Relaxed structures: BiFeO3

Films of BiFeO3 with (001) faces were cut to different thicknesses. Each has the bulk's composition, and bare surfaces. The in-plane lattice was held at the bulk's, and all atoms relaxed.

BiFeO3 (Pnma), spin-polarized, not the ground state, relaxed in PBEsol:
{"group": "Pnma", "cell": {"a": 5.534, "b": 7.639, "c": 5.373}, "sites": [["Bi", "4c", 0.054, 0.25, 0.4903], ["Fe", "4a", 0, 0, 0], ["O", "4c", 0.018, 0.75, 0.0795], ["O", "8d", 0.2066, 0.5399, 0.7063]]}

The (001) surface of BiFeO3 (Pnma), 5.4 Å film, spin-polarized, not the ground state, relaxed in PBEsol:
20
Lattice="5.5333 0 0 0 7.6392 0 0 0 17.9046" pbc="T T F"
O 1.49 0.306 6.843
O 1.49 3.514 6.843
Bi 2.564 5.729 6.897
Bi 2.941 1.91 7.308
O 0.501 5.729 7.632
Fe 0.13 3.887 7.994
Fe 0.13 7.572 7.994
O 3.777 4.192 8.084
O 3.777 7.267 8.084
O 5.333 1.91 8.488
O 2.566 1.91 9.416
O 1.01 4.192 9.821
O 1.01 7.267 9.821
Fe 2.897 3.887 9.911
Fe 2.897 7.572 9.911
O 3.268 5.729 10.272
Bi 0.175 1.91 10.596
Bi 5.33 5.729 11.008
O 4.257 0.306 11.061
O 4.257 3.514 11.061

The (001) surface of BiFeO3 (Pnma), 5.4 Å film, spin-polarized, not the ground state, relaxed in r2SCAN:
20
Lattice="5.6804 0 0 0 7.8227 0 0 0 17.9046" pbc="T T F"
O 1.458 0.383 6.848
O 1.458 3.528 6.848
Bi 2.632 5.867 6.891
Bi 2.889 1.956 7.124
O 0.703 5.867 7.719
O 3.875 4.291 7.997
O 3.875 7.443 7.997
Fe 0.172 3.936 8.134
Fe 0.172 7.798 8.134
O 5.488 1.956 8.682
O 2.648 1.956 9.223
Fe 3.012 3.936 9.771
Fe 3.012 7.798 9.771
O 1.035 4.291 9.908
O 1.035 7.443 9.908
O 3.543 5.867 10.185
Bi 0.048 1.956 10.781
Bi 5.473 5.867 11.014
O 4.298 0.383 11.057
O 4.298 3.528 11.057

The (001) surface of BiFeO3 (Pnma), 8.1 Å film, spin-polarized, not the ground state, relaxed in PBEsol:
30
Lattice="5.5333 0 0 0 7.6392 0 0 0 20.5911" pbc="T T F"
O 1.875 0.198 6.695
O 1.875 3.622 6.695
O 5.345 5.729 7.095
Bi 3.141 5.729 7.289
Bi 3.032 1.91 7.435
Fe 0.341 3.892 7.665
Fe 0.341 7.567 7.665
O 5.459 1.91 7.944
O 3.858 4.257 8.786
O 3.858 7.202 8.786
O 1.174 4.141 9.369
O 1.174 7.318 9.369
O 2.659 1.91 9.637
Fe 2.767 0 10.296
Bi 0.29 1.91 10.255
Fe 2.767 3.82 10.296
Bi 5.244 5.729 10.336
O 2.874 5.729 10.954
O 4.359 0.321 11.222
O 4.359 3.498 11.222
O 1.675 0.437 11.805
O 1.675 3.383 11.805
O 0.075 5.729 12.647
Fe 5.192 0.072 12.926
Fe 5.192 3.747 12.926
Bi 2.501 5.729 13.156
Bi 2.393 1.91 13.302
O 0.188 1.91 13.496
O 3.659 4.017 13.896
O 3.659 7.442 13.896

The (001) surface of BiFeO3 (Pnma), 8.1 Å film, spin-polarized, not the ground state, relaxed in r2SCAN (doubtful):
30
Lattice="5.6804 0 0 0 7.8227 0 0 0 20.5911" pbc="T T F"
O 1.796 0.294 6.742
O 1.796 3.618 6.742
O 5.499 5.867 7.04
Bi 3.335 5.867 7.235
Bi 3.027 1.956 7.361
Fe 0.296 3.98 7.706
Fe 0.296 7.754 7.706
O 5.533 1.956 8.055
O 3.939 4.359 8.625
O 3.939 7.375 8.625
O 1.104 4.291 9.406
O 1.104 7.443 9.406
O 2.669 1.956 9.515
Bi 0.289 1.956 10.243
Fe 2.84 0 10.296
Fe 2.84 3.911 10.296
Bi 5.391 5.867 10.348
O 3.011 5.867 11.076
O 4.577 0.38 11.185
O 4.577 3.532 11.185
O 1.742 0.447 11.966
O 1.742 3.464 11.966
O 0.148 5.867 12.536
Fe 5.384 0.069 12.885
Fe 5.384 3.842 12.885
Bi 2.653 5.867 13.23
Bi 2.345 1.956 13.356
O 0.181 1.956 13.551
O 3.884 4.205 13.849
O 3.884 7.529 13.849

The (001) surface of BiFeO3 (Pnma), 10.7 Å film, spin-polarized, not the ground state, relaxed in PBEsol:
40
Lattice="5.5333 0 0 0 7.6392 0 0 0 23.2776" pbc="T T F"
O 1.656 0.25 6.747
O 1.656 3.57 6.747
Bi 2.698 5.729 7.056
O 0.475 5.729 7.423
Bi 2.945 1.91 7.478
Fe 0.143 3.862 7.711
Fe 0.143 7.597 7.711
O 5.385 1.91 8.036
O 3.916 4.252 8.399
O 3.916 7.207 8.399
O 1.054 4.029 9.458
O 1.054 7.43 9.458
O 2.632 1.91 9.664
Bi 5.168 5.729 10.219
Bi 0.225 1.91 10.303
Fe 2.698 3.842 10.295
Fe 2.698 7.617 10.295
O 2.788 5.729 10.721
O 4.275 0.301 11.238
O 4.275 3.518 11.238
O 1.509 0.301 12.039
O 1.509 3.518 12.039
O 0.021 5.729 12.557
Bi 2.991 1.91 12.974
Fe 5.465 3.842 12.982
Fe 5.465 7.617 12.982
Bi 2.402 5.729 13.058
O 5.398 1.91 13.614
O 3.82 4.029 13.82
O 3.82 7.43 13.82
O 1.15 4.252 14.879
O 1.15 7.207 14.879
O 2.618 1.91 15.242
Fe 2.91 3.862 15.566
Fe 2.91 7.597 15.566
Bi 0.178 1.91 15.8
O 3.242 5.729 15.855
Bi 5.465 5.729 16.221
O 4.422 0.25 16.531
O 4.422 3.57 16.531
